Relaxed structures: ZrAuZn2

One point defect at a time was put into ZrAuZn2: Zn vacancy (next to 4 Zn and 4 Zr); H interstitial. The perfect cell has 32 atoms. Its lattice was held, and the atoms relaxed.

A neutral Zn vacancy (next to 4 Zn and 4 Zr) in ZrAuZn2 (F-43m), 32-atom cell, relaxed in r2SCAN:
{"group": "F-43m", "cell": {"a": 12.939}, "sites": [["Au", "4c", 0.25, 0.25, 0.25], ["Au", "4d", 0.25, 0.25, 0.75], ["Au", "24f", 0, 0, 0.2502], ["Zn", "4b", 0, 0, 0.5], ["Zn", "16e", 0.1251, 0.1251, 0.8749], ["Zn", "16e", 0.1255, 0.1255, 0.3745], ["Zn", "24g", 0.0055, 0.25, 0.25], ["Zr", "16e", 0.1181, 0.3819, 0.3819], ["Zr", "16e", 0.126, 0.126, 0.626]]}

A neutral Zn vacancy (next to 4 Zn and 4 Zr) in ZrAuZn2 (F-43m), 32-atom cell, relaxed in PBEsol:
{"group": "F-43m", "cell": {"a": 12.849}, "sites": [["Au", "4c", 0.25, 0.25, 0.25], ["Au", "4d", 0.25, 0.25, 0.75], ["Au", "24f", 0, 0, 0.2515], ["Zn", "4b", 0, 0, 0.5], ["Zn", "16e", 0.1248, 0.1248, 0.8752], ["Zn", "16e", 0.1257, 0.1257, 0.3743], ["Zn", "24g", 0.0062, 0.25, 0.25], ["Zr", "16e", 0.1173, 0.1173, 0.1173], ["Zr", "16e", 0.1263, 0.1263, 0.6263]]}

A neutral H interstitial in ZrAuZn2 (F-43m), 32-atom cell, relaxed in r2SCAN:
33
Lattice="0 6.4695 6.4695 6.4695 0 6.4695 6.4695 6.4695 0" pbc="T T T"
Zr 3.299 3.23 0.167
Zn 1.566 1.601 1.642
Zn 4.895 5.162 1.554
H 4.557 3.502 1.889
Zr 6.279 3.228 3.148
Zn 3.121 3.152 3.324
Zn 6.449 6.455 3.274
Zn 8.159 4.647 4.756
Zn 1.657 4.837 4.788
Au 4.727 4.856 4.833
Zn 4.799 1.6 4.879
Zn 4.851 8.088 4.943
Au 8.052 8.058 4.866
Zr 6.545 6.317 6.369
Zn 3.137 6.468 6.44
Zn 6.516 9.714 6.397
Zn 6.449 3.265 6.464
Zn 9.642 6.452 6.467
Zr 9.666 9.694 6.485
Au 4.945 7.769 7.969
Au 11.368 8.055 8.016
Zn 4.858 4.878 8.059
Zn 7.971 8.09 8.061
Au 8.013 11.302 8.11
Au 8.079 4.855 8.187
Zn 9.763 9.705 9.619
Zr 9.666 6.586 9.716
Zr 12.899 9.692 9.719
Zr 9.68 12.911 9.702
Zn 6.475 6.469 9.777
Au 8.101 8.279 11.287
Au 11.274 11.302 11.367
Zr 6.547 6.51 12.835

A neutral H interstitial in ZrAuZn2 (F-43m), 32-atom cell, relaxed in PBEsol:
33
Lattice="0 6.4246 6.4246 6.4246 0 6.4246 6.4246 6.4246 0" pbc="T T T"
Zr 3.277 3.212 0.149
Zn 1.56 1.595 1.624
Zn 4.849 5.117 1.557
H 4.538 3.42 1.864
Zr 6.252 3.209 3.125
Zr 9.606 6.401 3.217
Zn 3.108 3.148 3.292
Zn 6.413 6.412 3.252
Zn 8.093 4.622 4.732
Zn 4.772 1.594 4.84
Zn 1.633 4.798 4.767
Au 4.709 4.822 4.797
Au 7.996 8.015 4.832
Zn 4.819 8.028 4.897
Zr 6.495 6.285 6.329
Zn 6.397 3.243 6.426
Zn 3.117 6.423 6.391
Zn 9.575 6.41 6.414
Zn 6.46 9.649 6.364
Zr 9.606 9.629 6.44
Au 4.899 7.731 7.925
Zn 4.818 4.853 8.01
Zn 7.928 8.03 8.003
Au 11.276 7.994 7.973
Au 7.97 11.228 8.046
Au 8.025 4.82 8.115
Zn 9.69 9.633 9.557
Zr 12.81 9.626 9.645
Zn 6.435 6.425 9.708
Zr 9.592 6.527 9.656
Au 8.037 8.211 11.216
Au 11.202 11.228 11.276
Zr 6.493 6.462 12.755
